Crystal record: Gd2Bi2S3O3 (Cm)

Gd2Bi2S3O3 was derived from GdBiO3 (Cm) by replacing 50% of the O by S in an ordered pattern.

Structure relaxed by PBEsol in the program VASP. Also run on that structure: r2SCAN (VASP). Relaxed separately: the machine-learned potential MACE-MPA-0.

Computing times, on virtual CPUs of a shared Intel Xeon server
Method | k-points | One run
PBEsol (VASP) | 4×4×5 | 12 min on 16 CPUs
r2SCAN (VASP) | 4×4×5 | 35 min on 8 CPUs
LC-ωPBE (VASP) | 2×2×3 | 12 min on 16 CPUs
HSE06 (VASP) | 2×2×3 | 11 min on 16 CPUs
MACE-MPA-0 | n/a | under 1 s on 1 CPU
One run is the wall time to compute the 10-atom cell from scratch, at fixed geometry with those k-points, plus any analysis of its bands, orbitals and charges, which differs between methods.

The cell's proportions changed by 37% as it relaxed. Spin-orbit coupling is left out of the properties listed below, though the crystal holds Bi. The formation energy's elemental references include the S8 molecule. PBEsol: Without U the 4f levels lie too near the Fermi level. r2SCAN: Without U the 4f levels lie too near the Fermi level. The spins were started parallel, and another order may lie lower.

The crystal is monoclinic (Cm). Its primitive cell in extended XYZ format, in Å:
10
Lattice="4.1307 -4.6936 0.1406 4.1307 4.6936 0.1406 0.1338 0 5.6443" pbc="T T T"
O 0.746 0 5.024
O 6.397 -1.603 5.527
O 6.397 1.603 5.527
S 3.695 0 5.283
S 4.46 -2.611 2.878
S 4.46 2.611 2.878
Gd 4.271 -2.63 0.154
Gd 4.271 2.63 0.154
Bi 1.924 0 3.184
Bi 6.12 0 4.124

Gd has 3 O at 2.21 to 2.26 and 3 S at 2.73 to 2.92 Å.

Band gap (eV): PBEsol gives 1.88, r2SCAN gives 2.33
Formation energy (eV/atom): PBEsol gives −1.798, MACE-MPA-0 gives −1.845
Spin moment per atom (μB): PBEsol gives 1.40, r2SCAN gives 1.40
Volume per atom (Å³): PBEsol gives 21.87, MACE-MPA-0 gives 23.44
Bulk modulus (GPa): MACE-MPA-0 gives 40

In PBEsol the valence edge is mainly S p; the conduction edge is mainly Bi p and Gd f.

At 0 K, MACE-MPA-0 finds a vibration that is very soft or unstable.